Relaxed structures: NbW4

The amount of Ta in NbW4 was varied, by putting it in place of one Nb atom in cells of 35 and 20 atoms. In each cell the atoms and the lattice relaxed.

Ta substituting for Nb in NbW4 (R-3m), 14.3% Ta, relaxed in PBE (VASP):
{"group": "R-3", "cell": {"a": 11.983, "c": 13.904}, "sites": [["Nb", "18f", 0.0476, 0.238, 0.6667], ["Ta", "3a", 0, 0, 0], ["W", "6c", 0, 0, 0.2013], ["W", "6c", 0, 0, 0.4008], ["W", "18f", 0.0476, 0.2378, 0.8679], ["W", "18f", 0.0476, 0.2382, 0.2659], ["W", "18f", 0.0476, 0.2384, 0.0675], ["W", "18f", 0.0477, 0.2381, 0.4656]]}

Ta substituting for Nb in NbW4 (R-3m), 25% Ta, relaxed in PBE (VASP):
{"group": "R-3m", "cell": {"a": 9.063, "c": 13.894}, "sites": [["Nb", "9e", 0, 0.5, 0], ["Ta", "3a", 0, 0, 0], ["W", "6c", 0, 0, 0.2013], ["W", "6c", 0, 0, 0.4009], ["W", "18h", 0.0003, 0.5001, 0.7988], ["W", "18h", 0.0004, 0.5002, 0.4008]]}
